Relaxed structures: GaBN2

In GaBN2, every Ga atom was replaced by Al, Sc or In. Each began in the structure of GaBN2, and the atoms and the lattice relaxed within its symmetry.

GaBN2 (P3m1), relaxed in WC (ABINIT):
{"group": "P3m1", "cell": {"a": 2.877, "c": 4.793}, "sites": [["B", "1a", 0, 0, 0.4859], ["Ga", "1b", "1/3", "2/3", 0.9974], ["N", "1a", 0, 0, 0.1716], ["N", "1b", "1/3", "2/3", 0.5951]]}

GaBN2 (P3m1), relaxed in r2SCAN (GPAW):
{"group": "P3m1", "cell": {"a": 2.909, "c": 4.818}, "sites": [["B", "1a", 0, 0, 0.4838], ["Ga", "1b", "1/3", "2/3", 0.9977], ["N", "1a", 0, 0, 0.1744], ["N", "1b", "1/3", "2/3", 0.594]]}

ScBN2 (P3m1), unstable to distortion according to a learned potential, relaxed in WC (ABINIT):
{"group": "P3m1", "cell": {"a": 3.047, "c": 4.971}, "sites": [["B", "1a", 0, 0, 0.4805], ["N", "1a", 0, 0, 0.1835], ["N", "1b", "1/3", "2/3", 0.5807], ["Sc", "1b", "1/3", "2/3", 0.0053]]}

ScBN2 (P3m1), unstable to distortion according to a learned potential, relaxed in r2SCAN (GPAW):
{"group": "P3m1", "cell": {"a": 3.087, "c": 4.934}, "sites": [["B", "1a", 0, 0, 0.478], ["N", "1a", 0, 0, 0.1817], ["N", "1b", "1/3", "2/3", 0.5815], ["Sc", "1b", "1/3", "2/3", 0.0088]]}

InBN2 (P3m1), unstable to distortion according to a learned potential, relaxed in WC (ABINIT):
{"group": "P3m1", "cell": {"a": 3.045, "c": 5.198}, "sites": [["B", "1a", 0, 0, 0.4793], ["In", "1b", "1/3", "2/3", 0.9898], ["N", "1a", 0, 0, 0.1989], ["N", "1b", "1/3", "2/3", 0.5819]]}

InBN2 (P3m1), held on the lattice of GaBN2, relaxed in PBEsol (VASP):
{"group": "P3m1", "cell": {"a": 2.873, "c": 4.784}, "sites": [["B", "1a", 0, 0, 0.4901], ["In", "1b", "1/3", "2/3", 0.9845], ["N", "1a", 0, 0, 0.1994], ["N", "1b", "1/3", "2/3", 0.576]]}

InBN2 (P3m1), held on the lattice of GaBN2, relaxed in WC (ABINIT):
{"group": "P3m1", "cell": {"a": 2.877, "c": 4.793}, "sites": [["B", "1a", 0, 0, 0.49], ["In", "1b", "1/3", "2/3", 0.9845], ["N", "1a", 0, 0, 0.1995], ["N", "1b", "1/3", "2/3", 0.576]]}

InBN2 (P3m1), held on the lattice of GaBN2, relaxed in r2SCAN (GPAW):
{"group": "P3m1", "cell": {"a": 2.909, "c": 4.819}, "sites": [["B", "1a", 0, 0, 0.4868], ["In", "1b", "1/3", "2/3", 0.9871], ["N", "1a", 0, 0, 0.1977], ["N", "1b", "1/3", "2/3", 0.5784]]}
